Magnetic moments of Li5Ni2Mn5O12 (C2)

The starting structure is Materials Project mp-774245.

Method
VASP relaxed the atoms and the lattice in PBE+U, with PBE PAW potentials (Li_sv, O, Mn_pv, Ni_pv), a 520 eV cutoff, Gaussian smearing of 0.05 eV, U = 3.9 eV on Mn d, U = 6.2 eV on Ni d and 5×5×3 k-points along the computed cell's own vectors. r2SCAN was run once at that geometry, with no U, from the same starting spins. The spins are collinear and spin–orbit coupling is left out, so no moment has an orbital part. An atom's moment is the part within a sphere round it, so the atoms' moments needn't add up to the cell's. In a test, such moments on V to Ni lay typically 0.2 to 0.4 μB from measured ordered moments. In a test, a search of spin orders like the one below ended with antiparallel spins for three in four known antiferromagnets, and with parallel ones for seven in eight ferromagnets.

Computing times, on virtual CPUs of a shared Intel Xeon server
Method | k-points | Work | Runs | Total CPU time
PBE+U (VASP) | 5×5×3 | 1 cell of 24 atoms, relaxed | 10 | 9 h
r2SCAN (VASP) | 5×5×3 | 1 cell of 24 atoms, fixed geometry | 1 | 96 min
A total includes any relaxation, mostly from another method's geometry, and further runs for band edges, spin states, other properties or references, whose cells and meshes can differ.

The PBE+U formation energy is against the pure elements, each relaxed by the same method but with no U on Mn or Ni. It includes the fitted corrections of Wang et al. (2021) that the Materials Project uses: −0.687 eV for each O, −1.668 eV for each Mn and −2.541 eV for each Ni. In a test on known compounds, such values lay typically 0.05 eV per atom from measured enthalpies, and over 0.18 in one case of ten. It doesn't show whether the crystal is stable against other compounds.

Structure
The crystal is monoclinic (C2). Its 24-atom cell in extended XYZ format, in Å:
24
Lattice="2.5871 -4.4841 -0.0128 2.5871 4.4841 -0.0128 -1.7573 0 9.6806" pbc="T T T"
Li 2.508 0.741 7.203
Li 3.43 -0.723 2.49
Li 0.909 0.741 2.452
Li -0.014 -0.723 7.165
Li 1.708 -3.78 4.827
O 0.134 -0.89 3.669
O 3.283 -0.89 5.986
O 1.517 2.175 8.426
O 1.9 2.175 1.229
O 2.53 0.646 3.732
O 0.887 0.646 5.923
O 1.615 -0.67 8.547
O 1.801 -0.67 1.108
O 2.486 -2.147 3.651
O 0.931 -2.147 6.004
O -0.956 0.883 8.379
O 4.373 0.883 1.276
Mn 2.587 3.837 -0.013
Mn 0.913 -2.283 2.477
Mn 2.504 -2.283 7.178
Mn 2.587 0.749 -0.013
Mn 1.708 -0.737 4.827
Ni 1.708 2.181 4.827
Ni 2.587 -2.198 -0.013

Spin moments in μB, in the same order of atoms:
PBE+U: 0.00 0.00 0.00 0.00 0.00 −0.03 −0.03 0.01 0.01 0.02 0.02 0.05 0.05 −0.03 −0.03 0.06 0.06 4.47 3.97 3.97 3.95 3.33 1.77 1.78
r2SCAN: 0.00 0.00 0.00 0.00 0.00 0.04 0.04 0.08 0.08 0.09 0.09 0.11 0.11 0.05 0.05 0.13 0.13 4.31 3.84 3.84 3.83 3.12 1.65 1.67

Results
Net spin moment of the 24-atom cell: PBE+U gives 24.00 μB, r2SCAN gives 24.00 μB
Formation energy: PBE+U gives −1.988 eV/atom
Volume: PBE+U gives 9.35 Å³ per atom

In PBE+U the state given has parallel spins, and a gap at the computed k-points. Its spins started with sizes of 5 μB on Mn and 1 μB on Ni. The crystal was first relaxed from a start with parallel spins, and two other patterns of signs were then tried at that geometry. The first state is the one given. The nearest other had antiparallel spins that don't cancel, with a net moment of 8.00 μB for this cell, and lay 84 meV per atom of Mn or Ni above it. An order that wasn't tried may lie lower. The relaxation kept the symmetry of the atoms and their starting spins. Any distortions of under 0.02 Å were then averaged out.